Computed properties of Au2CdInSn (P-6m2)

The starting structure is that of Au2InGa2 (P6_3/mmc), with Ga replaced by equal parts of Cd and Sn in one ordered arrangement.

How was it computed?
Quantum ESPRESSO relaxed the cell in PBEsol, with GBRV 1.5 ultrasoft PBEsol pseudopotentials, cutoffs of 60 Ry for the orbitals and 480 Ry for the density, and Gaussian smearing of 0.1 eV. A copy was also relaxed with the machine-learned potential SevenNet-l3i5.

Computing times, on virtual CPUs of a shared server
Method | k-points | One run
PBEsol (Quantum ESPRESSO) | 9×9×3 | 6 min on 8 CPUs
r2SCAN (VASP) | 9×9×3 | not given
SevenNet-l3i5 | n/a | under 1 s on 1 CPU
One run is the wall time to compute the 10-atom cell from scratch, at fixed geometry with those k-points, plus any analysis of its bands, orbitals and charges, which differs between methods.

The density of states is a broadened average over interpolated bands, and can be 20% or more from the value at the Fermi level itself.

What does the calculation predict?
Method | Formation energy (eV/atom) | Bulk modulus (GPa) | Density of states within 0.4 eV of E_F (states/eV per atom)
PBEsol | −0.193 | n/a | 0.35
SevenNet-l3i5 | −0.207 | 60 | n/a

What is known of its stability?
At 0 K, SevenNet-l3i5 finds no imaginary vibration in a supercell of 40 atoms.

Where are the atoms?
The crystal is hexagonal (P-6m2). Its primitive cell in extended XYZ format, in Å:
10
Lattice="4.3933 0 0 -2.1967 3.8047 0 0 0 13.3629" pbc="T T T"
Cd 2.197 1.268 2.418
Cd 2.197 1.268 10.945
In 0 0 6.681
In 0 0 0
Sn 0 2.536 4.167
Sn 0 2.536 9.196
Au 2.197 1.268 8.076
Au 0 2.536 11.997
Au 0 2.536 1.366
Au 2.197 1.268 5.287